Relaxed structures: In2Al6P5As3

One point defect at a time was put into In2Al6P5As3: As-on-Al antisite (site 4 of 6); In vacancy (next to 4 P). The perfect cell has 64 atoms. Its lattice was held, and the atoms relaxed.

A neutral As-on-Al antisite (site 4 of 6) in In2Al6P5As3 (P3m1), 64-atom cell, relaxed in r2SCAN:
{"group": "P3m1", "cell": {"a": 7.976, "c": 26.312}, "sites": [["Al", "1a", 0, 0, 0.1222], ["Al", "1a", 0, 0, 0.6268], ["Al", "1a", 0, 0, 0.8789], ["Al", "1b", "1/3", "2/3", 0.2415], ["Al", "1b", "1/3", "2/3", 0.9972], ["Al", "3d", 0.0003, 0.5001, 0.1227], ["Al", "3d", 0.0004, 0.5002, 0.8786], ["Al", "3d", 0.3317, 0.1658, 0.5081], ["Al", "3d", 0.3327, 0.1664, 0.2403], ["Al", "3d", 0.3336, 0.1668, 0.9972], ["Al", "3d", 0.5006, 0.0011, 0.6271], ["As", "1a", 0, 0, 0.4757], ["As", "1b", "1/3", "2/3", 0.0907], ["As", "1b", "1/3", "2/3", 0.3346], ["As", "1b", "1/3", "2/3", 0.5072], ["As", "3d", 0.3308, 0.1654, 0.333], ["As", "3d", 0.3337, 0.1669, 0.0907], ["As", "3d", 0.5082, 0.0165, 0.4737], ["In", "1a", 0, 0, 0.3759], ["In", "1b", "1/3", "2/3", 0.753], ["In", "3d", 0.333, 0.1665, 0.7539], ["In", "3d", 0.5017, 0.0034, 0.3742], ["P", "1a", 0, 0, 0.2125], ["P", "1a", 0, 0, 0.7166], ["P", "1a", 0, 0, 0.9693], ["P", "1b", "1/3", "2/3", 0.6031], ["P", "1b", "1/3", "2/3", 0.8504], ["P", "3d", 0.0001, 0.5001, 0.9691], ["P", "3d", 0.0004, 0.5002, 0.2131], ["P", "3d", 0.3331, 0.1666, 0.851], ["P", "3d", 0.3334, 0.1667, 0.5984], ["P", "3d", 0.5006, 0.0013, 0.7169]]}

A neutral As-on-Al antisite (site 4 of 6) in In2Al6P5As3 (P3m1), 64-atom cell, relaxed in PBEsol:
{"group": "P3m1", "cell": {"a": 7.962, "c": 26.225}, "sites": [["Al", "1a", 0, 0, 0.1221], ["Al", "1a", 0, 0, 0.627], ["Al", "1a", 0, 0, 0.8785], ["Al", "1b", "1/3", "2/3", 0.2415], ["Al", "1b", "1/3", "2/3", 0.9967], ["Al", "3d", 0.0003, 0.5002, 0.1226], ["Al", "3d", 0.0004, 0.5002, 0.8783], ["Al", "3d", 0.3312, 0.1656, 0.5085], ["Al", "3d", 0.3328, 0.1664, 0.2402], ["Al", "3d", 0.3336, 0.1668, 0.9967], ["Al", "3d", 0.5005, 0.001, 0.627], ["As", "1a", 0, 0, 0.4757], ["As", "1b", "1/3", "2/3", 0.0905], ["As", "1b", "1/3", "2/3", 0.335], ["As", "1b", "1/3", "2/3", 0.5072], ["As", "3d", 0.3309, 0.1655, 0.3332], ["As", "3d", 0.3338, 0.1669, 0.0905], ["As", "3d", 0.508, 0.0159, 0.474], ["In", "1a", 0, 0, 0.376], ["In", "1b", "1/3", "2/3", 0.753], ["In", "3d", 0.3332, 0.1666, 0.7539], ["In", "3d", 0.5018, 0.0035, 0.3746], ["P", "1a", 0, 0, 0.2126], ["P", "1a", 0, 0, 0.717], ["P", "1a", 0, 0, 0.9692], ["P", "1b", "1/3", "2/3", 0.6026], ["P", "1b", "1/3", "2/3", 0.8502], ["P", "3d", 0.0001, 0.5001, 0.9689], ["P", "3d", 0.0005, 0.5003, 0.2133], ["P", "3d", 0.3332, 0.1666, 0.5989], ["P", "3d", 0.3332, 0.1666, 0.8508], ["P", "3d", 0.5005, 0.001, 0.717]]}

A neutral In vacancy (next to 4 P) in In2Al6P5As3 (P3m1), 64-atom cell, spin-polarized, relaxed in r2SCAN:
{"group": "P3m1", "cell": {"a": 7.976, "c": 26.312}, "sites": [["Al", "1a", 0, 0, 0.2407], ["Al", "1a", 0, 0, 0.5084], ["Al", "1a", 0, 0, 0.9954], ["Al", "1c", "2/3", "1/3", 0.1218], ["Al", "1c", "2/3", "1/3", 0.6271], ["Al", "1c", "2/3", "1/3", 0.8763], ["Al", "3d", 0.0004, 0.5002, 0.5094], ["Al", "3d", 0.1652, 0.3305, 0.6297], ["Al", "3d", 0.1665, 0.3331, 0.1218], ["Al", "3d", 0.1686, 0.3372, 0.8763], ["Al", "3d", 0.5, 0.0001, 0.2406], ["Al", "3d", 0.5002, 0.0004, 0.9957], ["As", "1a", 0, 0, 0.0897], ["As", "1a", 0, 0, 0.3343], ["As", "1c", "2/3", "1/3", 0.4771], ["As", "3d", 0, 0.5, 0.0899], ["As", "3d", 0.1669, 0.3339, 0.4766], ["As", "3d", 0.5002, 0.0005, 0.3342], ["In", "1c", "2/3", "1/3", 0.3776], ["In", "3d", 0.0079, 0.5039, 0.7502], ["In", "3d", 0.1669, 0.3338, 0.3772], ["P", "1a", 0, 0, 0.5981], ["P", "1a", 0, 0, 0.8543], ["P", "1c", "2/3", "1/3", 0.2128], ["P", "1c", "2/3", "1/3", 0.7165], ["P", "1c", "2/3", "1/3", 0.9676], ["P", "3d", 0.0015, 0.5007, 0.5997], ["P", "3d", 0.1486, 0.2973, 0.7193], ["P", "3d", 0.1666, 0.3333, 0.2129], ["P", "3d", 0.1668, 0.3335, 0.9678], ["P", "3d", 0.5, 0, 0.8485]]}

A neutral In vacancy (next to 4 P) in In2Al6P5As3 (P3m1), 64-atom cell, spin-polarized, relaxed in PBEsol:
{"group": "P3m1", "cell": {"a": 7.962, "c": 26.225}, "sites": [["Al", "1a", 0, 0, 0.2403], ["Al", "1a", 0, 0, 0.5089], ["Al", "1a", 0, 0, 0.9941], ["Al", "1c", "2/3", "1/3", 0.1212], ["Al", "1c", "2/3", "1/3", 0.6277], ["Al", "1c", "2/3", "1/3", 0.8752], ["Al", "3d", 0.0008, 0.5004, 0.5105], ["Al", "3d", 0.1645, 0.3291, 0.6311], ["Al", "3d", 0.166, 0.332, 0.8753], ["Al", "3d", 0.1664, 0.3329, 0.1213], ["Al", "3d", 0.5001, 0.0001, 0.2401], ["Al", "3d", 0.5001, 0.0002, 0.9945], ["As", "1a", 0, 0, 0.089], ["As", "1a", 0, 0, 0.3345], ["As", "1c", "2/3", "1/3", 0.478], ["As", "3d", 0.0001, 0.5001, 0.0893], ["As", "3d", 0.1671, 0.3342, 0.477], ["As", "3d", 0.5005, 0.0009, 0.3343], ["In", "1c", "2/3", "1/3", 0.3784], ["In", "3d", 0.01, 0.505, 0.7504], ["In", "3d", 0.1671, 0.3342, 0.3776], ["P", "1a", 0, 0, 0.5986], ["P", "1a", 0, 0, 0.8496], ["P", "1c", "2/3", "1/3", 0.2126], ["P", "1c", "2/3", "1/3", 0.7173], ["P", "1c", "2/3", "1/3", 0.9668], ["P", "3d", 0.0008, 0.5004, 0.8484], ["P", "3d", 0.0023, 0.5012, 0.601], ["P", "3d", 0.1433, 0.2866, 0.7209], ["P", "3d", 0.1666, 0.3333, 0.2127], ["P", "3d", 0.1667, 0.3334, 0.9671]]}
